Relaxed structures: PbTiO3

A uniaxial stress strained PbTiO3 along [001]. Positive strain is tensile. The atoms and the rest of the lattice relaxed, so that the only stress is the imposed one.

PbTiO3 (P4mm), +1.2% uniaxial strain along [001], relaxed in PBE (ABINIT):
{"group": "P4mm", "cell": {"a": 3.829, "c": 4.823}, "sites": [["O", "1a", 0, 0, 0.494], ["O", "2c", 0, 0.5, 0.0206], ["Pb", "1b", 0.5, 0.5, 0.6922], ["Ti", "1a", 0, 0, 0.1327]]}

PbTiO3 (P4mm), +2.4% uniaxial strain along [001], relaxed in PBE (ABINIT):
{"group": "P4mm", "cell": {"a": 3.821, "c": 4.88}, "sites": [["O", "1a", 0, 0, 0.4907], ["O", "2c", 0, 0.5, 0.0201], ["Pb", "1b", 0.5, 0.5, 0.6952], ["Ti", "1a", 0, 0, 0.1338]]}

PbTiO3 (P4mm), +3.6% uniaxial strain along [001], relaxed in PBE (ABINIT):
{"group": "P4mm", "cell": {"a": 3.814, "c": 4.937}, "sites": [["O", "1a", 0, 0, 0.4875], ["O", "2c", 0, 0.5, 0.0197], ["Pb", "1b", 0.5, 0.5, 0.6983], ["Ti", "1a", 0, 0, 0.1348]]}

PbTiO3 (P4mm), +3.6% uniaxial strain along [001], other dimensions held, relaxed in PBE (ABINIT):
{"group": "P4mm", "cell": {"a": 3.837, "c": 4.937}, "sites": [["O", "1a", 0, 0, 0.4855], ["O", "2c", 0, 0.5, 0.0197], ["Pb", "1b", 0.5, 0.5, 0.7013], ["Ti", "1a", 0, 0, 0.1338]]}
